Relaxed structures: ZnV2O6

In ZnV2O6, one V atom in 8 was replaced by Ti, Mo or Hf. All runs used one cell of 36 atoms, in which the atoms and the lattice relaxed.

Ti substituting for V in ZnV2O6 (C2), 1 in 8, spin-polarized, relaxed in PBE:
36
Lattice="7.3426 -0.0469 0.003 3.6725 -0.2124 -6.9351 -0.0629 10.3397 -0.1409" pbc="T T T"
Zn 6.433 -0.222 -6.932
O 5.473 8.856 -5.863
O 9.173 8.86 -5.863
O 3.701 3.723 -5.827
O 7.38 3.652 -5.827
O 3.643 1.008 -5.692
O 5.477 6.127 -5.714
O 9.112 6.133 -5.718
O 7.306 0.945 -5.633
V 3.674 2.414 -4.803
V 7.343 2.367 -4.778
V 5.472 7.543 -4.84
V 9.149 7.55 -4.842
O 3.637 7.58 -4.327
O 7.309 7.597 -4.306
O 5.504 2.439 -4.238
O 9.183 2.398 -4.235
O 1.777 7.766 -2.859
O 3.672 2.508 -2.801
O 7.343 2.461 -2.793
O 5.5 7.576 -2.849
Ti 3.637 7.685 -2.269
V 7.308 7.691 -2.3
V 1.839 2.527 -2.249
V 5.506 2.542 -2.248
O 1.81 3.933 -1.364
O 5.502 3.965 -1.386
O 7.238 9.113 -1.434
O 7.381 6.388 -1.265
O 1.861 1.214 -1.228
O 5.511 1.253 -1.2
O 3.729 9.122 -1.217
O 3.541 6.328 -1.12
Zn 4.624 5.124 -0.076
Zn 0.985 5.174 -0.11
Zn 6.417 -0.026 -0.035

Mo substituting for V in ZnV2O6 (C2), 1 in 8, spin-polarized, relaxed in PBE:
36
Lattice="7.3807 -0.0105 0.0051 3.6861 -0.2843 -6.8656 -0.0145 10.3186 -0.0066" pbc="T T T"
Zn 6.492 -0.222 -6.826
Zn 8.423 4.807 -6.83
O 5.565 8.665 -5.868
O 9.226 8.676 -5.853
O 3.717 3.513 -5.801
O 7.4 3.501 -5.794
O 3.664 0.804 -5.46
O 5.504 5.953 -5.484
O 9.205 5.955 -5.482
O 7.365 0.796 -5.43
V 3.695 2.28 -4.684
V 7.386 2.278 -4.668
V 5.559 7.439 -4.74
V 9.189 7.446 -4.736
O 7.374 7.524 -4.161
O 3.687 7.553 -4.174
O 5.536 2.351 -4.14
O 9.23 2.362 -4.139
O 3.692 2.491 -2.706
O 7.384 2.505 -2.705
O 1.847 7.672 -2.739
O 5.538 7.653 -2.733
V 1.851 2.592 -2.17
V 5.541 2.575 -2.168
V 7.39 7.735 -2.154
Mo 3.698 7.755 -2.163
O 1.83 4.068 -1.403
O 5.515 4.056 -1.402
O 7.353 9.233 -1.405
O 3.678 9.334 -1.394
O 7.399 6.462 -1.072
O 1.849 1.369 -1.041
O 5.568 1.354 -1.043
O 3.693 6.428 -1.014
Zn 6.554 -0.001 -0.007
Zn 0.982 5.146 -0.009

Hf substituting for V in ZnV2O6 (C2), 1 in 8, spin-polarized, relaxed in PBE:
36
Lattice="7.3603 -0.1003 0.0402 3.6481 -0.3545 -6.9332 -0.1368 10.3534 0.0295" pbc="T T T"
Zn 6.405 -0.347 -6.874
O 7.386 3.382 -5.859
O 3.714 3.597 -5.861
O 5.384 8.579 -5.776
O 3.637 0.892 -5.686
O 9.15 8.718 -5.688
O 9.011 6.005 -5.575
O 7.232 0.699 -5.467
O 5.415 5.874 -5.409
V 3.662 2.316 -4.812
V 7.325 2.18 -4.72
V 5.397 7.347 -4.653
V 9.074 7.413 -4.679
O 9.175 2.228 -4.201
O 5.481 2.351 -4.209
O 3.55 7.431 -4.157
O 7.235 7.478 -4.137
O 7.316 2.37 -2.759
O 3.643 2.469 -2.79
O 1.658 7.866 -2.741
O 5.452 7.375 -2.648
V 1.804 2.467 -2.258
V 5.469 2.559 -2.226
V 7.236 7.657 -2.118
Hf 3.534 7.62 -2
O 5.473 4.039 -1.453
O 1.752 3.883 -1.407
O 7.077 9.112 -1.319
O 1.823 1.177 -1.2
O 5.481 1.35 -1.087
O 7.437 6.415 -1.026
O 3.756 9.227 -0.943
O 3.247 6.127 -0.78
Zn 6.434 -0.004 -0.05
Zn 1.269 5.238 -0.094
Zn 4.702 5.078 0.023
